BaMgSTe (R3m)

The starting structure is that of CaMgS2 (R-3m), with Ca replaced by Ba and half of the S replaced by Te in one ordered arrangement.

Method
PBE: plane-wave DFT (Quantum ESPRESSO), gave the structure
HSE06: hybrid DFT (VASP), at the PBE geometry
SevenNet-l3i5+D3(BJ): machine-learned potential, relaxed for itself

Computing times, on virtual CPUs of a shared server
Method | k-points | One run
PBE (Quantum ESPRESSO) | 8×8×8 | 3.2 min on 2 CPUs
GLLB-SC (GPAW) | 8×8×8 | not given
HSE06 (VASP) | 5×5×5 | not given
SevenNet-l3i5+D3(BJ) | n/a | under 1 s on 1 CPU
One run is the wall time to compute the 4-atom cell from scratch, at fixed geometry with those k-points, plus any analysis of its bands, orbitals and charges, which differs between methods.

A machine-learned potential finds that this structure, once disturbed, distorts and gains at least 23 meV per atom. The HSE06 k-mesh misses a band edge, which was reached by a step of 0.22 eV along the PBE bands. Spin-orbit coupling is left out of the properties listed below, though the crystal holds Te. The formation energy's elemental references include the S8 molecule.

Properties
Method | Band gap (eV) | Formation energy (eV/atom) | Volume per atom (Å³) | Bulk modulus (GPa)
PBE | 1.78 | −1.402 | 29.86 | n/a
HSE06 | 2.51 | n/a | n/a | n/a
SevenNet-l3i5+D3(BJ) | n/a | −1.512 | 28.15 | 48

In PBE the gap is nearly direct. GLLB-SC in the program GPAW disagrees on the band gap, giving 3.37 eV.

Stability
At 0 K, SevenNet-l3i5+D3(BJ) finds no imaginary vibration in a supercell of 16 atoms.

Structure
Trigonal, R3m (No. 160, hexagonal axes), with a = 4.390 Å, c = 21.471 Å
Mg 3a (0, 0, 0.4958)
S 3a (0, 0, 0.7610)
Te 3a (0, 0, 0.2325)
Ba 3a (0, 0, 0.0107)

Ba has 3 S at 3.11 and 3 Te at 3.49 Å; Mg has 3 S at 2.93 and 3 Te at 2.95 Å.